Relaxed structures: HfWN2

One point defect at a time was put into HfWN2: Hf vacancy; O interstitial; C interstitial. The perfect cell has 36 atoms. Its lattice was held, and the atoms relaxed.

A neutral Hf vacancy in HfWN2 (P-6m2), 36-atom cell, relaxed in PBE (VASP):
{"group": "R3m", "cell": {"a": 8.842, "c": 17.7}, "sites": [["Hf", "3a", 0, 0, 0.0544], ["Hf", "3a", 0, 0, 0.3898], ["Hf", "18c", 0.0066, 0.3372, 0.3889], ["N", "9b", 0.2189, 0.4378, 0.4814], ["N", "9b", 0.2189, 0.4378, 0.2967], ["N", "9b", 0.2214, 0.4427, 0.8119], ["N", "9b", 0.2218, 0.4436, 0.6317], ["N", "9b", 0.2218, 0.4437, 0.9658], ["N", "9b", 0.2222, 0.1111, 0.4794], ["W", "3a", 0, 0, 0.2223], ["W", "3a", 0, 0, 0.5595], ["W", "3a", 0, 0, 0.8846], ["W", "18c", 0.0011, 0.3336, 0.2222]]}

A neutral O interstitial in HfWN2 (P-6m2), 36-atom cell, relaxed in PBE (VASP):
37
Lattice="-4.4208 -2.5523 5.9001 0 5.1046 5.9001 -4.4208 2.5523 -5.9001" pbc="T T T"
N -5.888 1.783 -1.266
N -2.954 1.783 -1.266
N -4.421 4.345 -1.28
W -7.375 0.931 0.065
W -1.467 0.931 0.065
W -4.421 0.994 0.123
W -5.877 3.483 0.088
W -2.965 3.483 0.088
W -4.421 6.054 0.055
N -5.954 1.764 1.377
N -2.888 1.764 1.377
N -4.421 4.422 1.353
Hf -4.421 0.83 3.036
Hf -7.367 0.934 3.027
Hf -1.474 0.934 3.027
Hf -6.06 3.544 2.981
Hf -2.781 3.544 2.981
Hf -4.421 6.034 3.015
N -4.421 2.709 3.257
N -4.421 -0.774 4.641
N -7.364 4.343 4.644
N -1.477 4.343 4.644
N -6.004 1.724 4.718
N -2.838 1.724 4.718
O -4.421 4.524 4.748
W -4.421 0.943 5.96
W -5.91 3.478 5.975
W -2.931 3.478 5.975
N -4.421 -0.76 7.306
N -5.868 1.814 7.28
N -2.973 1.814 7.28
N -7.37 4.334 7.312
N -4.421 4.326 7.291
N -1.472 4.334 7.312
Hf -4.421 0.926 8.913
Hf -5.897 3.501 8.917
Hf -2.944 3.501 8.917

A neutral C interstitial in HfWN2 (P-6m2), 36-atom cell, relaxed in PBE (VASP):
{"group": "R3m", "cell": {"a": 8.842, "c": 17.7}, "sites": [["C", "3a", 0, 0, 0.3947], ["Hf", "9b", 0.1012, 0.5506, 0.9381], ["Hf", "9b", 0.111, 0.5555, 0.6115], ["Hf", "9b", 0.111, 0.222, 0.6144], ["N", "3a", 0, 0, 0.0332], ["N", "3a", 0, 0, 0.1819], ["N", "3a", 0, 0, 0.3211], ["N", "3a", 0, 0, 0.5283], ["N", "3a", 0, 0, 0.7032], ["N", "3a", 0, 0, 0.8554], ["N", "18c", 0.0001, 0.3366, 0.5212], ["N", "18c", 0.0011, 0.3364, 0.0359], ["W", "9b", 0.1039, 0.5519, 0.1171], ["W", "9b", 0.1103, 0.5552, 0.4456], ["W", "9b", 0.1108, 0.2216, 0.1095]]}
